Relaxed structures: NiPt

Films of NiPt with (110) faces were cut to different thicknesses. Each has the bulk's composition, and bare surfaces. Indices refer to the conventional cell of the ordered crystal (P4/mmm). On the cubic axes of the simpler crystal in which Ni and Pt aren't told apart, (110) is of the type {100}. The in-plane lattice was held at the bulk's, and all atoms relaxed.

The (110) surface of NiPt (P4/mmm), 11.4 Å film, spin-polarized, relaxed in PBEsol (Quantum ESPRESSO):
12
Lattice="3.5662 0 0 0 3.7913 0 0 0 22.4856" pbc="T T F"
Pt 0 1.896 6.522
Ni 1.783 0 6.594
Pt 0 0 8.402
Ni 1.783 1.896 8.372
Ni 1.783 0 10.295
Pt 0 1.896 10.291
Pt 0 0 12.195
Ni 1.783 1.896 12.191
Ni 1.783 0 14.113
Pt 0 1.896 14.084
Ni 1.783 1.896 15.891
Pt 0 0 15.964
